Relaxed structures: VNbO4

In VNbO4, the spins of the V atoms were started parallel, alternating in sign from one plane of V to the next, or absent. Indices refer to the conventional cell of the ordered crystal (P21/c). On the tetragonal axes of the simpler crystal in which V and Nb aren't told apart, (001) is of the type {101}. The atoms, the lattice and the sizes of the moments relaxed in each state.

VNbO4 (P21/c), spins ferromagnetic, relaxed in PBE (VASP):
{"group": "P2_1/c", "cell": {"a": 5.59, "b": 4.743, "c": 5.604, "beta": 115.58}, "sites": [["Nb", "2d", 0.5, 0, 0.5], ["O", "4e", 0.1522, 0.7012, 0.8544], ["O", "4e", 0.3513, 0.1996, 0.1523], ["V", "2a", 0, 0, 0]]}

VNbO4 (P21/c), spins alternating (001) planes, relaxed in PBE (VASP):
{"group": "P2_1/c", "cell": {"a": 5.599, "b": 4.735, "c": 5.605, "beta": 115.53}, "sites": [["Nb", "2d", 0.5, 0, 0.5], ["O", "4e", 0.1537, 0.2027, 0.3554], ["O", "4e", 0.3503, 0.6999, 0.6525], ["V", "2a", 0, 0, 0]]}

VNbO4 (P21/c), no spin, relaxed in PBE (VASP):
{"group": "P2_1/c", "cell": {"a": 5.568, "b": 4.778, "c": 5.573, "beta": 117.35}, "sites": [["Nb", "2d", 0.5, 0, 0.5], ["O", "4e", 0.1428, 0.7054, 0.8467], ["O", "4e", 0.3461, 0.1975, 0.1408], ["V", "2a", 0, 0, 0]]}
